Relaxed structures: ZrGeO4

Films of ZrGeO4 with (010) faces were cut to different thicknesses. Each has the bulk's composition, and bare surfaces. Indices refer to the conventional cell of the ordered crystal (P21/c). The in-plane lattice was held at the bulk's, and all atoms relaxed.

The (010) surface of ZrGeO4 (P21/c), 4.7 Å film, relaxed in r2SCAN (VASP):
12
Lattice="5.4989 0.0008 0 -1.977 5.1538 0 0 0 17.3197" pbc="T T F"
O 4.125 0.753 6.525
O 0.665 3.551 6.644
Zr -0.82 2.447 7.396
Ge 0.968 5.055 7.606
O 2.715 1.719 8.283
O -0.826 4.515 8.284
O -0.034 1.719 9.037
O 1.924 4.516 9.036
Ge -1.782 5.054 9.713
Zr 1.93 2.448 9.924
O 3.415 3.551 10.676
O 1.375 0.752 10.795

The (010) surface of ZrGeO4 (P21/c), 4.7 Å film, relaxed in PBEsol (VASP):
12
Lattice="5.4938 0.0003 0 -1.9756 5.1591 0 0 0 17.3197" pbc="T T F"
O 4.128 0.757 6.525
O 0.656 3.553 6.639
Zr -0.816 2.447 7.404
Ge 0.971 5.056 7.602
O 2.719 1.73 8.278
O -0.839 4.514 8.272
O -0.028 1.73 9.042
O 1.908 4.515 9.048
Ge -1.776 5.056 9.717
Zr 1.931 2.447 9.915
O 3.403 3.553 10.68
O 1.382 0.757 10.794

The (010) surface of ZrGeO4 (P21/c), 7.0 Å film, relaxed in r2SCAN (VASP):
18
Lattice="5.4989 0.0008 0 -1.977 5.1538 0 0 0 19.6484" pbc="T T F"
O 4.167 0.799 6.54
O 0.477 3.716 6.582
Zr -0.906 2.524 7.402
Ge 0.899 5.149 7.574
O 2.643 1.744 8.172
O -0.892 4.527 8.452
O 1.942 4.46 8.902
O -0.006 1.764 9.02
Ge 0 0 9.824
Zr 1.761 2.577 9.824
O 3.528 3.39 10.629
O 1.58 0.695 10.746
O 4.414 0.628 11.196
O 0.879 3.411 11.476
Ge 2.623 0.006 12.075
Zr 4.428 2.631 12.247
O 3.045 1.438 13.067
O -0.645 4.355 13.108

The (010) surface of ZrGeO4 (P21/c), 7.0 Å film, relaxed in PBEsol (VASP):
18
Lattice="5.4938 0.0003 0 -1.9756 5.1591 0 0 0 19.6484" pbc="T T F"
O 4.175 0.815 6.544
O 0.463 3.732 6.58
Zr -0.903 2.536 7.414
Ge 2.88 0.005 7.568
O 2.638 1.758 8.166
O -0.912 4.529 8.445
O 1.924 4.461 8.912
O -0.003 1.779 9.021
Ge 0 0 9.824
Zr 1.759 2.58 9.824
O 3.521 3.381 10.627
O 1.594 0.699 10.737
O 4.43 0.631 11.203
O 0.88 3.401 11.483
Ge 0.638 5.154 12.081
Zr 4.421 2.624 12.234
O 3.055 1.427 13.069
O -0.657 4.345 13.105

The (010) surface of ZrGeO4 (P21/c), 9.3 Å film, relaxed in r2SCAN (VASP):
24
Lattice="5.4989 0.0008 0 -1.977 5.1538 0 0 0 21.9771" pbc="T T F"
O 4.226 0.767 6.508
O 0.53 3.7 6.529
Zr -0.833 2.492 7.356
Ge 1.019 5.073 7.578
O 2.763 1.669 8.243
O -0.637 4.482 8.526
O 2.133 4.313 8.814
O 0.101 1.688 8.891
Ge -1.905 5.083 9.648
Zr 1.988 2.338 10.006
O 3.504 3.547 10.705
O 3.516 0.929 10.913
O 0.767 0.928 11.064
O 0.755 3.547 11.272
Zr -0.761 2.337 11.971
Ge 0.845 5.084 12.33
O 2.851 1.688 13.086
O -0.616 4.313 13.163
O 2.112 4.482 13.451
O 0.013 1.669 13.734
Ge -1.731 5.072 14.399
Zr 1.916 2.492 14.621
O 3.279 3.701 15.448
O 1.476 0.766 15.47

The (010) surface of ZrGeO4 (P21/c), 9.3 Å film, relaxed in PBEsol (VASP):
24
Lattice="5.4938 0.0003 0 -1.9756 5.1591 0 0 0 21.9771" pbc="T T F"
O 4.226 0.778 6.538
O 0.517 3.697 6.548
Zr -0.834 2.498 7.395
Ge 1.014 5.075 7.593
O 2.749 1.676 8.255
O -0.662 4.487 8.529
O 2.126 4.295 8.826
O 0.095 1.708 8.94
Ge -1.919 5.096 9.673
Zr 2.004 2.337 10.02
O 3.496 3.551 10.728
O 3.574 0.919 10.887
O 0.827 0.919 11.09
O 0.749 3.551 11.249
Zr -0.743 2.336 11.957
Ge 0.828 5.096 12.304
O 2.842 1.708 13.037
O -0.621 4.295 13.151
O 2.085 4.487 13.449
O 0.002 1.676 13.722
Ge -1.733 5.074 14.384
Zr 1.913 2.498 14.582
O 1.479 0.778 15.439
O 3.264 3.697 15.429
